Computed properties of MnPtAgPb (F-43m)

This crystal was derived from MnCoAgGe (F-43m; itself made from MnPd2Ge by substitution) by replacing Co by Pt, then replacing Ge by Pb.

PBEsol: plane-wave DFT (GPAW), gave the structure
MACE-MPA-0: machine-learned potential, relaxed for itself
r2SCAN+rVV10: meta-GGA DFT (VASP), at the PBEsol geometry

Computing times, on virtual CPUs of a shared server
Method | k-points | One run
PBEsol (GPAW) | 11×11×11 | 2.3 min on 2 CPUs
r2SCAN+rVV10 (VASP) | 11×11×11 | not given
MACE-MPA-0 | n/a | under 1 s on 1 CPU
One run is the wall time to compute the 4-atom cell from scratch, at fixed geometry with those k-points, plus any analysis of its bands, orbitals and charges, which differs between methods.

A machine-learned potential finds that this structure, once disturbed, distorts and gains at least 12 meV per atom. The density of states is a broadened average over interpolated bands, and can be 20% or more from the value at the Fermi level itself. The formation energy's elemental references include antiferromagnetic fcc Mn. Bulk MnPtAgPb was computed with parallel spins. At its relaxed geometry under PBEsol, one antiparallel start ends about 45 meV per magnetic atom higher, and no other order was tried.

The crystal is cubic (F-43m). Its primitive cell in extended XYZ format, in Å:
4
Lattice="0 3.286 3.286 3.286 0 3.286 3.286 3.286 0" pbc="T T T"
Mn 3.286 3.286 3.286
Pt 1.643 1.643 1.643
Pb 0 0 0
Ag 4.929 4.929 4.929

Formation energy (eV/atom): PBEsol gives 0.128, MACE-MPA-0 gives 0.068
Spin moment per atom (μB): PBEsol gives 1.07, r2SCAN+rVV10 gives 1.12
Volume per atom (Å³): PBEsol gives 17.74, MACE-MPA-0 gives 18.57
Bulk modulus (GPa): MACE-MPA-0 gives 96
Density of states at E_F (states/eV per atom): PBEsol gives 0.42, r2SCAN+rVV10 gives 0.33

It has no band gap in PBEsol.

At 0 K, MACE-MPA-0 finds it unstable, with imaginary vibration in a supercell of 32 atoms (down to 37i cm⁻¹). In PBEsol it is unstable against its elements.